Relaxed structures: GeSi3O8

In GeSi3O8, one O atom in 32 (site 3 of 4) was replaced by N or F. All runs used one cell of 48 atoms, in which the atoms and the lattice relaxed.

N substituting for O (site 3 of 4) in GeSi3O8 (P2/m), 1 in 32, spin-polarized, relaxed in PBE:
48
Lattice="-4.2996 5.4988 0.0104 -4.2996 -5.4988 0.0104 4.2787 0 8.6078" pbc="T T T"
Si -2.14 -1.384 0.011
Si -2.14 1.384 0.011
O -5.621 -2.747 0.831
O -5.624 0 0.826
O -1.302 0 0.839
O -5.621 2.747 0.831
O -3.46 -4.122 1.296
O -3.464 -1.37 1.294
O -3.464 1.37 1.294
O -3.46 4.122 1.296
Si -4.306 -2.751 2.104
Si -4.307 0 2.107
Si -0.005 0 2.092
Si -4.306 2.751 2.104
O -5.098 -1.374 2.915
O -0.794 -1.378 2.911
O -5.098 1.374 2.915
O -0.794 1.378 2.911
O -3.034 -2.747 3.423
O -3.036 0 3.43
O 1.264 0 3.418
O -3.034 2.747 3.423
Ge -2.161 -4.124 4.313
Ge -2.159 -1.377 4.312
Ge -2.159 1.377 4.312
Ge -2.161 4.124 4.313
O -1.286 -2.753 5.2
O -5.588 0 5.214
O -1.286 0 5.199
O -1.286 2.753 5.2
O -3.522 -1.373 5.721
O 0.77 -1.384 5.701
O -3.522 1.373 5.721
O 0.77 1.384 5.701
Si -0.011 -2.751 6.528
Si -4.308 0 6.534
Si -0.031 0 6.518
Si -0.011 2.751 6.528
O -0.852 -4.128 7.338
O -0.869 -1.385 7.331
O -0.869 1.385 7.331
O -0.852 4.128 7.338
O 1.302 -2.765 7.804
O -2.995 0 7.81
N 1.287 0 7.789
O 1.302 2.765 7.804
Si -2.175 -1.373 8.622
Si -2.175 1.373 8.622

F substituting for O (site 3 of 4) in GeSi3O8 (P2/m), 1 in 32, relaxed in PBE:
48
Lattice="-4.3329 5.5216 -0.0087 -4.3329 -5.5216 -0.0087 4.3504 0 8.7047" pbc="T T T"
Si -6.511 -1.36 -0.009
Si -6.511 1.36 -0.009
Si -2.084 -1.455 0.071
Si -2.084 1.455 0.071
O -5.638 -2.722 0.822
O -5.67 0 0.807
O -1.333 0 0.808
O -5.638 2.722 0.822
O -3.452 -1.371 1.249
O -3.452 1.371 1.249
O -3.484 -4.143 1.269
O -3.484 4.143 1.269
Si -4.306 -2.76 2.108
Si -4.313 0 2.089
Si 0.027 0 2.13
Si -4.306 2.76 2.108
O -5.093 -1.377 2.887
O -0.791 -1.382 2.897
O -5.093 1.377 2.887
O -0.791 1.382 2.897
O -3.059 -2.777 3.417
O -3.061 0 3.42
O 1.283 0 3.443
O -3.059 2.777 3.417
Ge -2.135 -4.149 4.347
Ge -2.199 -1.404 4.308
Ge -2.199 1.404 4.308
Ge -2.135 4.149 4.347
O -1.333 0 5.197
O -1.274 -2.746 5.259
O -5.584 0 5.269
O -1.274 2.746 5.259
O -3.542 -1.393 5.793
O 0.78 -1.344 5.808
O 0.78 1.344 5.808
O -3.542 1.393 5.793
Si -0.171 0 6.43
Si 0.009 -2.746 6.596
Si -4.327 0 6.586
Si 0.009 2.746 6.596
O -0.843 -4.135 7.44
O -0.842 -1.35 7.41
O -0.842 1.35 7.41
O -0.843 4.135 7.44
O 1.369 -2.753 7.897
O -2.991 0 7.871
F 1.391 0 7.899
O 1.369 2.753 7.897
